Relaxed structures: W2SSe3

One point defect at a time was put into W2SSe3: W vacancy (next to 3 S and 3 Se); H interstitial; O interstitial. The perfect cell has 24 atoms. Its lattice was held, and the atoms relaxed.

A neutral H interstitial in W2SSe3 (P3m1), 24-atom cell, relaxed in PBE+D3(BJ) (VASP):
{"group": "P3m1", "cell": {"a": 6.495, "c": 12.625}, "sites": [["H", "1c", "2/3", "1/3", 0.2529], ["S", "1a", 0, 0, 0.6211], ["S", "3d", 0.0001, 0.5001, 0.6214], ["Se", "1a", 0, 0, 0.8782], ["Se", "1b", "1/3", "2/3", 0.1115], ["Se", "1b", "1/3", "2/3", 0.3937], ["Se", "3d", 0.3313, 0.1657, 0.1168], ["Se", "3d", 0.3313, 0.1657, 0.3885], ["Se", "3d", 0.5001, 0.0002, 0.8781], ["W", "1a", 0, 0, 0.2526], ["W", "1b", "1/3", "2/3", 0.7427], ["W", "3d", 0.0131, 0.5065, 0.2526], ["W", "3d", 0.333, 0.1665, 0.7424]]}

A neutral O interstitial in W2SSe3 (P3m1), 24-atom cell, relaxed in PBE+D3(BJ) (VASP):
25
Lattice="3.2477 -5.6251 0 -6.4953 0 0 0 0 -12.6252" pbc="T T T"
Se -3.183 -5.586 -11.085
Se 0.065 -5.588 -11.09
Se -4.805 -2.776 -11.085
Se -1.56 -2.776 -11.085
W -1.557 -4.651 -9.377
W 1.687 -4.651 -9.377
W -3.183 -1.835 -9.377
W 0.065 -1.837 -9.376
S -3.183 -5.586 -7.85
S 0.065 -5.588 -7.847
S -4.805 -2.776 -7.85
S -1.56 -2.776 -7.85
Se 0.065 -1.837 -4.97
Se -1.491 -4.69 -4.936
Se 1.619 -4.69 -4.937
Se -3.184 -1.758 -4.936
W 0.065 -5.588 -3.188
O -3.182 -3.712 -3.185
W -4.897 -2.723 -3.188
W -1.469 -2.723 -3.188
W -6.43 -0.067 -3.188
Se -1.491 -4.689 -1.439
Se 1.62 -4.69 -1.438
Se -3.182 -1.759 -1.439
Se 0.065 -1.838 -1.408
